B5N4As (I-4)

B5N4As was modelled from B5N4P (I-4; itself made from BN by substitution) by replacing P by As.

Structure relaxed by r2SCAN in our DFT code. Also run on that structure: the hybrid HSE06 (VASP). Relaxed separately: PBEsol (our DFT code).

Computing times, on virtual CPUs of a shared AMD EPYC server
Method | k-points | One run
r2SCAN (our DFT code) | 8×8×8 | 40 s on 1 CPU
r2SCAN (VASP) | 8×8×8 | not given
PBEsol (our DFT code) | 8×8×8 | 22 s on 1 CPU
r2SCAN+rVV10 (VASP) | 8×8×8 | not given
TASK (VASP) | 8×8×8 | not given
RS-DDH (VASP) | 4×4×4 | not given
HSE06 (VASP) | 4×4×4 | not given
RPA@r2SCAN (VASP) | n/a | not given
One run is the wall time to compute the 10-atom cell from scratch, at fixed geometry with those k-points, plus any analysis of its bands, orbitals and charges, which differs between methods. One run of RS-DDH (VASP) leaves out the run for its permittivity. The RPA's time for a cell covers about twenty starts of its program, on the primitive cell and several k-meshes, which count as one run.

For the thermal conductivity, force constants were fitted to randomly displaced supercells, with k-meshes of their own, for the phonons' Boltzmann equation with three-phonon, four-phonon and isotope scattering. The crystal is perfect, ordered and at its 0 K volume, and conduction and scattering by electrons are left out. With r2SCAN or PBEsol, half of about 90 measured crystals came within a fifth and nine in ten within a factor of 2, not counting the softest and most anharmonic, for which no value is given. A random alloy can conduct several times less than an ordered one, and tens of times less if its masses differ widely. A learned potential lacks long-range dipole forces, and is typically 10 to 25% from DFT.

Tetragonal, I-4 (No. 82), with a = 6.126 Å, c = 3.870 Å
B 8g (0.112, 0.274, 0.462), 2a (0, 0, 0)
N 8g (0.310, 0.404, 0.246)
As 2d (1/2, 0, 1/4)

Band gap (eV): r2SCAN gives 3.49, HSE06 gives 4.20, PBEsol gives 2.91
Formation energy (eV/atom): r2SCAN gives −0.572, PBEsol gives −0.619
Volume per atom (Å³): r2SCAN gives 7.26, PBEsol gives 7.19
Mean lattice thermal conductivity at 300 K (W/(m K)): r2SCAN gives 80, PBEsol gives 103

In r2SCAN the gap is indirect; the valence edge is mainly N p and B p; the conduction edge is mainly B p and N s. The tight-binding model GFN1-xTB disagrees on the band gap, giving 6.05 eV. The cohesive energies that follow leave out zero-point motion and spin-orbit coupling. Auxiliary-field quantum Monte Carlo (AFQMC, in our DFT code with VASP) gives a cohesive energy of 5.86 ± 0.06 eV/atom at the r2SCAN geometry, while PBEsol gives 6.46, r2SCAN gives 5.84, Hartree-Fock gives 3.73 and the RPA on Hartree-Fock's orbitals gives 5.47.

At 0 K, r2SCAN finds no imaginary vibration at the zone centre. The RPA's numerical error is about 5 meV per atom in a crystal with a clear gap and 15 in one without, or at times three times that, so it doesn't resolve smaller differences. In RPA@r2SCAN (VASP), at the r2SCAN geometry, this crystal's formation energy from the elements is −0.564 eV/atom.